Relaxed structures: Li2ZnGeSe4

In Li2ZnGeSe4, one Li atom in 8 (site 1 of 2) was replaced by Na or Ni. All runs used one cell of 32 atoms, in which the atoms and the lattice relaxed.

Na substituting for Li (site 1 of 2) in Li2ZnGeSe4 (Pc), 1 in 8, relaxed in HSE06:
32
Lattice="-6.6227 6.9061 -0.0054 6.6273 6.9105 0.0037 6.6111 0.0032 -8.4113" pbc="T T T"
Na 6.61 8.086 -8.406
Se 5.835 12.423 -8.406
Se 2.598 4.665 -6.456
Se 9.239 4.71 -6.451
Li 3.495 2.274 -6.351
Li 3.347 9.179 -6.35
Se 6.054 2.305 -6.256
Zn 6.758 4.693 -6.31
Zn 6.757 11.644 -6.264
Se 5.872 9.347 -6.008
Se -0.643 5.924 -4.261
Se 5.978 5.904 -4.3
Ge 0.132 8.156 -4.27
Se 2.479 1.315 -4.219
Li 3.395 5.832 -4.217
Ge 6.738 8.144 -4.187
Se 2.503 8.214 -4.188
Li 3.402 12.753 -4.219
Se -0.756 9.277 -2.416
Li 0.123 4.607 -2.199
Se 5.968 9.094 -2.176
Li 0.142 11.617 -2.212
Zn 3.406 2.218 -2.137
Zn 3.486 9.111 -2.108
Se 2.676 4.596 -1.968
Se 2.674 11.466 -2
Se -3.881 7.9 -0.088
Li 0.141 0.993 -0.01
Se -0.842 5.413 -0.026
Ge -3.187 5.63 -0.039
Ge 3.48 5.681 -0.019
Se 2.818 7.941 -0.048

Na substituting for Li (site 1 of 2) in Li2ZnGeSe4 (Pc), 1 in 8, relaxed in PBEsol:
32
Lattice="-6.5572 6.8356 -0.0066 6.5661 6.8441 0.0014 6.5484 0.0074 -8.3777" pbc="T T T"
Li 6.696 0.978 -8.376
Na 6.501 8.006 -8.356
Se 5.807 12.278 -8.375
Se 2.57 4.613 -6.416
Se 9.152 4.675 -6.402
Li 3.478 2.251 -6.337
Zn 6.707 4.654 -6.282
Li 3.289 9.09 -6.34
Se 6.011 2.296 -6.248
Zn 6.704 11.537 -6.243
Se 5.788 9.287 -5.977
Se -0.644 5.846 -4.257
Se 5.91 5.822 -4.298
Se 2.481 1.328 -4.207
Li 3.348 5.76 -4.192
Ge 0.142 8.08 -4.249
Se 2.52 8.146 -4.168
Ge 6.672 8.069 -4.169
Li 3.363 12.631 -4.192
Se -0.748 9.209 -2.395
Li 0.117 4.556 -2.22
Li 0.15 11.526 -2.218
Zn 3.382 2.201 -2.136
Zn 3.466 9.018 -2.099
Se 5.915 9.001 -2.138
Se 2.639 4.541 -1.968
Se 2.652 11.338 -2.013
Se -3.834 7.846 -0.107
Se 2.77 7.897 -0.058
Se -0.801 5.309 -0.032
Ge -3.149 5.567 -0.043
Ge 3.444 5.635 -0.017

Na substituting for Li (site 1 of 2) in Li2ZnGeSe4 (Pc), 1 in 8, relaxed in r2SCAN:
32
Lattice="-6.6085 6.8817 -0.0042 6.613 6.886 0.0028 6.5982 0.003 -8.4093" pbc="T T T"
Na 6.579 8.065 -8.4
Se 5.827 12.371 -8.396
Se 2.585 4.653 -6.453
Li 3.485 2.266 -6.353
Se 9.21 4.698 -6.447
Li 3.341 9.149 -6.35
Se 6.042 2.303 -6.257
Zn 6.746 4.675 -6.308
Zn 6.746 11.604 -6.265
Se 5.862 9.322 -6.006
Se -0.637 5.891 -4.269
Se 5.968 5.869 -4.309
Ge 0.135 8.126 -4.269
Se 2.483 1.32 -4.21
Li 3.386 5.803 -4.213
Ge 6.725 8.113 -4.186
Se 2.509 8.194 -4.18
Li 3.394 12.702 -4.214
Se -0.759 9.24 -2.412
Li 0.121 4.586 -2.201
Se 5.945 9.052 -2.172
Li 0.142 11.577 -2.21
Zn 3.405 2.212 -2.139
Zn 3.478 9.077 -2.107
Se 2.669 4.571 -1.969
Se 2.672 11.417 -2.002
Se -3.862 7.887 -0.098
Se 2.797 7.925 -0.059
Li 0.148 0.994 -0.006
Se -0.828 5.387 -0.018
Ge -3.175 5.612 -0.04
Ge 3.468 5.664 -0.019

Na substituting for Li (site 1 of 2) in Li2ZnGeSe4 (Pc), 1 in 8, relaxed in r2SCAN+rVV10:
32
Lattice="-6.5702 6.8424 -0.005 6.5741 6.8461 0.003 6.559 0.0031 -8.361" pbc="T T T"
Se 5.799 12.301 -8.354
Na 6.52 8.029 -8.349
Se 2.576 4.619 -6.409
Se 9.162 4.665 -6.399
Li 3.468 2.248 -6.32
Zn 6.709 4.645 -6.271
Li 3.316 9.093 -6.318
Se 6.004 2.283 -6.232
Zn 6.709 11.538 -6.228
Se 5.814 9.271 -5.969
Se 5.922 5.826 -4.28
Se 2.477 1.309 -4.195
Li 3.36 5.76 -4.187
Se -0.644 5.85 -4.238
Ge 0.137 8.077 -4.245
Se 2.505 8.14 -4.162
Ge 6.685 8.063 -4.159
Li 3.37 12.624 -4.188
Se -0.749 9.202 -2.397
Li 0.119 4.559 -2.195
Li 0.146 11.522 -2.2
Zn 3.388 2.204 -2.13
Zn 3.461 9.025 -2.094
Se 5.918 9.002 -2.144
Se 2.644 4.55 -1.964
Se 2.653 11.355 -2
Se -3.841 7.85 -0.095
Se 2.763 7.889 -0.053
Li 0.153 0.986 -0.003
Se -0.81 5.358 -0.027
Ge -3.152 5.581 -0.04
Ge 3.445 5.637 -0.017

Ni substituting for Li (site 1 of 2) in Li2ZnGeSe4 (Pc), 1 in 8, spin-polarized, relaxed in HSE06:
32
Lattice="-6.6157 6.9162 -0.0107 6.5852 6.887 0.0122 6.5777 -0.0155 -8.1799" pbc="T T T"
Se 5.799 5.736 -8.179
Se 2.597 4.646 -6.256
Li 3.402 2.251 -6.215
Se 9.185 4.612 -6.242
Li 3.405 9.146 -6.219
Zn 6.7 11.558 -6.161
Zn 6.71 4.699 -6.14
Se 5.949 9.167 -6.126
Se 5.93 2.336 -6.012
Se -0.665 5.875 -4.165
Se 2.497 1.279 -4.109
Li 3.376 5.83 -4.1
Se 5.937 5.873 -4.125
Ge 0.104 8.112 -4.097
Ge 6.717 8.102 -4.133
Se 2.469 8.188 -4.101
Li 3.361 12.721 -4.103
Se 5.882 9.155 -2.185
Li 0.12 4.669 -2.092
Se -0.708 9.079 -2.079
Li 0.115 11.499 -2.095
Zn 3.421 2.187 -2.025
Se 2.656 4.543 -1.961
Zn 3.409 9.089 -2.029
Se 2.662 11.458 -1.937
Se -4.01 7.915 -0.054
Li 0.056 1.09 -0.011
Ge -3.168 5.715 -0.022
Ge 3.414 5.652 -0.021
Se 2.588 7.874 -0.047
Ni 0.099 8.05 -0.011
Se -0.835 12.533 -0.023

Ni substituting for Li (site 1 of 2) in Li2ZnGeSe4 (Pc), 1 in 8, spin-polarized, relaxed in PBEsol:
32
Lattice="-6.5759 6.8701 -0.0121 6.5136 6.8106 0.0224 6.5149 -0.0359 -8.0824" pbc="T T T"
Li 3.342 2.219 -6.17
Li 3.371 9.049 -6.151
Se 9.088 4.517 -6.134
Se 2.557 4.585 -6.145
Zn 6.649 4.657 -6.066
Se 5.889 9.047 -6.131
Zn 6.623 11.428 -6.109
Se 5.837 2.338 -5.954
Se 2.508 1.265 -4.059
Se -0.688 5.781 -4.14
Se 5.862 5.775 -4.065
Ge 6.643 8.014 -4.076
Li 3.328 5.778 -4.035
Ge 0.069 8.033 -4.044
Se 2.445 8.122 -4.047
Li 3.295 12.591 -4.043
Li 0.118 4.64 -2.077
Se 5.783 9.084 -2.127
Li 0.098 11.365 -2.062
Zn 3.392 2.148 -1.987
Se 2.623 4.464 -1.958
Se -0.727 8.956 -1.958
Zn 3.342 8.99 -1.979
Se 2.619 11.333 -1.913
Li 0.031 1.114 0.002
Ge 3.376 5.584 -0.015
Ge -3.147 5.689 -0.009
Se -0.719 5.78 0
Se 2.459 7.791 -0.042
Se -4.025 7.878 -0.043
Ni 0.084 7.987 0.004
Se -0.825 12.439 -0.033

Ni substituting for Li (site 1 of 2) in Li2ZnGeSe4 (Pc), 1 in 8, spin-polarized, relaxed in r2SCAN:
32
Lattice="-6.616 6.9039 -0.0121 6.5651 6.8553 0.0143 6.5657 -0.0256 -8.1494" pbc="T T T"
Se 5.806 5.756 -8.142
Li 3.385 2.237 -6.201
Se 2.578 4.625 -6.227
Se 9.155 4.576 -6.211
Li 3.389 9.112 -6.194
Zn 6.676 11.502 -6.156
Zn 6.698 4.683 -6.12
Se 5.931 9.117 -6.145
Se 5.906 2.341 -5.997
Se -0.669 5.836 -4.17
Se 2.506 1.272 -4.084
Li 3.365 5.802 -4.08
Se 5.923 5.83 -4.112
Ge 0.09 8.083 -4.085
Ge 6.698 8.066 -4.115
Se 2.461 8.162 -4.076
Li 3.343 12.666 -4.086
Se 5.839 9.123 -2.168
Li 0.115 4.659 -2.086
Li 0.102 11.45 -2.081
Zn 3.415 2.171 -2.011
Se 2.647 4.506 -1.959
Se -0.729 9.026 -2.029
Zn 3.382 9.05 -2.01
Se 2.648 11.407 -1.927
Se 2.531 7.837 -0.05
Se -4.025 7.907 -0.055
Li 0.048 1.107 -0.008
Ge 3.402 5.623 -0.02
Ge -3.169 5.713 -0.018
Ni 0.081 8.049 -0.011
Se -0.844 12.503 -0.023

Ni substituting for Li (site 1 of 2) in Li2ZnGeSe4 (Pc), 1 in 8, spin-polarized, relaxed in r2SCAN+rVV10:
32
Lattice="-6.5829 6.8684 -0.0126 6.5307 6.8186 0.0163 6.5304 -0.0271 -8.0967" pbc="T T T"
Li 3.371 2.222 -6.163
Se 9.111 4.542 -6.16
Se 2.568 4.591 -6.177
Li 3.372 9.06 -6.155
Zn 6.664 4.657 -6.082
Se 5.888 9.07 -6.103
Zn 6.642 11.44 -6.113
Se 5.87 2.326 -5.969
Se 2.499 1.258 -4.065
Se -0.678 5.8 -4.138
Li 3.343 5.767 -4.052
Se 5.88 5.793 -4.08
Ge 0.087 8.04 -4.06
Ge 6.662 8.022 -4.084
Se 2.453 8.112 -4.054
Li 3.32 12.594 -4.056
Li 0.115 4.636 -2.074
Se 5.813 9.082 -2.14
Li 0.103 11.392 -2.075
Zn 3.398 2.16 -1.999
Se 2.625 4.485 -1.953
Se -0.724 8.992 -2.014
Zn 3.365 9.002 -1.993
Se 2.625 11.347 -1.921
Li 0.046 1.104 -0.006
Ge 3.387 5.593 -0.018
Ge -3.153 5.685 -0.018
Se -0.749 5.752 -0.001
Se 2.513 7.801 -0.04
Se -4.013 7.872 -0.049
Ni 0.081 8.013 -0.007
Se -0.831 12.44 -0.03
